Relaxed structures: Ta4Fe15NiRh4

A second Ni atom was put on Fe sites at different distances from the first, in Ni-doped TaFe4Rh. All runs used one cell of 24 atoms, in which the atoms and the lattice relaxed.

Ta4Fe15NiRh4 (R3m), spin-polarized, relaxed in PBEsol:
{"group": "R3m", "cell": {"a": 9.331, "c": 11.517}, "sites": [["Fe", "9b", 0.0837, 0.1675, 0.7943], ["Fe", "9b", 0.1665, 0.0833, 0.4565], ["Fe", "9b", 0.1669, 0.3338, 0.9582], ["Fe", "18c", 0.0835, 0.4161, 0.7917], ["Ni", "3a", 0, 0, 0.624], ["Rh", "3a", 0, 0, 0.2494], ["Rh", "9b", 0.0018, 0.5009, 0.25], ["Ta", "3a", 0, 0, 0.0002], ["Ta", "9b", 0.1686, 0.3371, 0.3329]]}

Ta4Fe15NiRh4 (R3m), spin-polarized, relaxed in r2SCAN (doubtful):
{"group": "R3m", "cell": {"a": 9.544, "c": 11.728}, "sites": [["Fe", "9b", 0.0837, 0.1673, 0.7922], ["Fe", "9b", 0.1658, 0.0829, 0.4577], ["Fe", "9b", 0.1671, 0.3343, 0.9585], ["Fe", "18c", 0.0008, 0.2503, 0.125], ["Ni", "3a", 0, 0, 0.6272], ["Rh", "3a", 0, 0, 0.2503], ["Rh", "9b", 0.0026, 0.5013, 0.2507], ["Ta", "3a", 0, 0, 0.9993], ["Ta", "9b", 0.1676, 0.3351, 0.332]]}

Ta2Fe7NiRh2 (Cmm2), close pair, spin-polarized, relaxed in PBEsol:
{"group": "Cmm2", "cell": {"a": 9.317, "b": 9.391, "c": 6.612}, "sites": [["Fe", "4d", 0.1244, 0, 0.6239], ["Fe", "4d", 0.1256, 0.5, 0.6277], ["Fe", "4e", 0, 0.1234, 0.3752], ["Fe", "8f", 0.1261, 0.2477, 0.1216], ["Fe", "8f", 0.2495, 0.3748, 0.8753], ["Ni", "4e", 0, 0.3742, 0.3773], ["Rh", "4d", 0.2481, 0.5, 0.2513], ["Rh", "4e", 0, 0.2506, 0.7489], ["Ta", "2a", 0, 0, 0.0003], ["Ta", "2b", 0, 0.5, 0.0095], ["Ta", "4c", 0.25, 0.25, 0.497]]}

Ta2Fe7NiRh2 (Cmm2), close pair, spin-polarized, relaxed in r2SCAN (doubtful):
{"group": "Cmm2", "cell": {"a": 9.541, "b": 9.565, "c": 6.733}, "sites": [["Fe", "4d", 0.124, 0.5, 0.6234], ["Fe", "4d", 0.1259, 0, 0.6262], ["Fe", "4e", 0, 0.1257, 0.3772], ["Fe", "8f", 0.1252, 0.2493, 0.124], ["Fe", "8f", 0.2493, 0.3753, 0.8736], ["Ni", "4e", 0, 0.3737, 0.3734], ["Rh", "4d", 0.2479, 0.5, 0.2519], ["Rh", "4e", 0, 0.2515, 0.7462], ["Ta", "2a", 0, 0, 0.0022], ["Ta", "2b", 0, 0.5, 0.0103], ["Ta", "4c", 0.25, 0.25, 0.5001]]}

Ta2Fe7NiRh2 (P21), middle pair, spin-polarized, relaxed in PBEsol:
{"group": "P2_1", "cell": {"a": 6.614, "b": 6.613, "c": 6.615, "beta": 90.59}, "sites": [["Fe", "2a", 0.124, 0.1214, 0.8781], ["Fe", "2a", 0.1282, 0.8732, 0.122], ["Fe", "2a", 0.1305, 0.6239, 0.3694], ["Fe", "2a", 0.3738, 0.1242, 0.1245], ["Fe", "2a", 0.3752, 0.8762, 0.8751], ["Fe", "2a", 0.3759, 0.6269, 0.623], ["Fe", "2a", 0.3771, 0.3764, 0.3747], ["Ni", "2a", 0.1251, 0.3763, 0.6234], ["Rh", "2a", 0.0002, 0.7486, 0.7468], ["Rh", "2a", 0.4979, 0.2515, 0.7499], ["Ta", "2a", 0.2452, 0.0031, 0.5001], ["Ta", "2a", 0.2487, 0.4982, 0.9956]]}

Ta2Fe7NiRh2 (P21), middle pair, spin-polarized, relaxed in r2SCAN (doubtful):
{"group": "P2_1", "cell": {"a": 6.752, "b": 6.739, "c": 6.753, "beta": 90.33}, "sites": [["Fe", "2a", 0.1243, 0.3746, 0.8745], ["Fe", "2a", 0.1243, 0.1253, 0.126], ["Fe", "2a", 0.1253, 0.6253, 0.6244], ["Fe", "2a", 0.1261, 0.8743, 0.3765], ["Fe", "2a", 0.3743, 0.3769, 0.1268], ["Fe", "2a", 0.3755, 0.8749, 0.6256], ["Fe", "2a", 0.3756, 0.6246, 0.3765], ["Ni", "2a", 0.3729, 0.1271, 0.8776], ["Rh", "2a", 0.252, 0.2501, 0.5041], ["Rh", "2a", 0.2549, 0.7505, 0.0005], ["Ta", "2a", 0.0009, 0.9983, 0.7495], ["Ta", "2a", 0.498, 0.998, 0.2495]]}

Ta2Fe7NiRh2 (Pm), far pair, spin-polarized, relaxed in PBEsol:
{"group": "Pm", "cell": {"a": 4.707, "b": 4.652, "c": 6.609, "beta": 90.76}, "sites": [["Fe", "1a", 0.7512, 0, 0.3747], ["Fe", "1b", 0.2517, 0.5, 0.8765], ["Fe", "1b", 0.7496, 0.5, 0.8745], ["Fe", "2c", 0.5049, 0.2525, 0.1223], ["Fe", "2c", 0.996, 0.2492, 0.6261], ["Ni", "1a", 0.2484, 0, 0.3759], ["Rh", "1a", 0.498, 0, 0.7483], ["Rh", "1b", 0.0014, 0.5, 0.2518], ["Ta", "1a", 0.003, 0, 0.0036], ["Ta", "1b", 0.4949, 0.5, 0.4981]]}

Ta2Fe7NiRh2 (Pm), far pair, spin-polarized, relaxed in r2SCAN (doubtful):
{"group": "Pm", "cell": {"a": 4.784, "b": 4.761, "c": 6.743, "beta": 90.45}, "sites": [["Fe", "1a", 0.7536, 0, 0.3757], ["Fe", "1b", 0.2481, 0.5, 0.8743], ["Fe", "1b", 0.7498, 0.5, 0.8743], ["Fe", "2c", 0.5003, 0.2496, 0.1244], ["Fe", "2c", 0.9993, 0.2499, 0.6254], ["Ni", "1a", 0.2568, 0, 0.3748], ["Rh", "1a", 0.4993, 0, 0.7445], ["Rh", "1b", 0.002, 0.5, 0.2521], ["Ta", "1a", 0.9973, 0, 0.0027], ["Ta", "1b", 0.4939, 0.5, 0.5022]]}

TaFe4Rh (F-43m), spin-polarized, relaxed in r2SCAN (doubtful):
{"group": "F-43m", "cell": {"a": 6.767}, "sites": [["Fe", "16e", 0.125, 0.125, 0.375], ["Rh", "4d", 0.25, 0.25, 0.75], ["Ta", "4a", 0, 0, 0]]}
